Computed properties of Ti3Co2Ga3 (P-62m)

The starting structure is a calculated one, made by putting other elements into a structure from the Materials Project or the Crystallography Open Database and relaxing it with the learned potential PET-OMat.

The geometry is from r2SCAN (VASP, 500 eV cutoff) under symmetry constraints. Single-point runs followed with vdW-DF3-opt1 (Quantum ESPRESSO). Values from PBEsol (VASP) and the machine-learned potential PET-OMat-S follow a separate relaxation.

Computing times, on virtual CPUs of a shared Intel Xeon server
Method | k-points | One run
r2SCAN (VASP) | 7×7×13 | not given
r2SCAN (GPAW) | 7×7×13 | 1.7 min on 8 CPUs
PBEsol (VASP) | 7×7×13 | not given
vdW-DF3-opt1 (Quantum ESPRESSO) | 7×7×13 | not given
TPSS (VASP) | 7×7×13 | not given
PET-OMat-S | n/a | under 1 s on 1 CPU
PBEsol+DMFT (w2dynamics) | 16×8×8 | not given
One run is the wall time to compute the 8-atom cell from scratch, at fixed geometry with those k-points, plus any analysis of its bands, orbitals and charges, which differs between methods. DMFT's k-points and times are for primitive cells, which can have fewer atoms, and one run covers its bands and all the iterations of its loop.

The properties listed below are for a state with no moment on Co. vdW-DF3-opt1 is a nonlocal van der Waals functional of the third generation, whose exchange and kernel were fitted together to molecular dimers. The density of states is a broadened average over interpolated bands, and can be 20% or more from the value at the Fermi level itself.

The crystal is hexagonal (P-62m). Its primitive cell in extended XYZ format, in Å:
8
Lattice="6.6441 0 0 -3.3221 5.754 0 0 0 2.9682" pbc="T T T"
Ti 2.79 0 0
Ti 1.927 3.338 0
Ti -1.395 2.416 0
Co 0 3.836 1.484
Co 3.322 1.918 1.484
Ga 5.086 0 1.484
Ga 0.779 1.35 1.484
Ga -2.543 4.404 1.484

Method | Formation energy (eV/atom) | Volume per atom (Å³) | Bulk modulus (GPa) | Density of states at E_F (states/eV per atom)
r2SCAN | −0.479 | 14.18 | n/a | 0.48
PBEsol | −0.538 | 13.93 | n/a | 0.54
PET-OMat-S | −0.483 | 14.49 | 130 | n/a
vdW-DF3-opt1 | n/a | n/a | n/a | 0.54

It has no band gap in r2SCAN, and the states at the Fermi level are mainly Co d and Ti d. Dynamical mean-field theory (PBEsol+DMFT in w2dynamics; U = 7.3 eV and J = 0.88 eV on Co d; U = 3.7 eV and J = 0.57 eV on Ti d) describes the paramagnet at 600 K. Such results depend on U and J. The paramagnet is a Fermi liquid. It has a mass enhancement of 1.2 and no large unscreened d moment.

At 0 K, PET-OMat-S finds no imaginary vibration in a supercell of 16 atoms.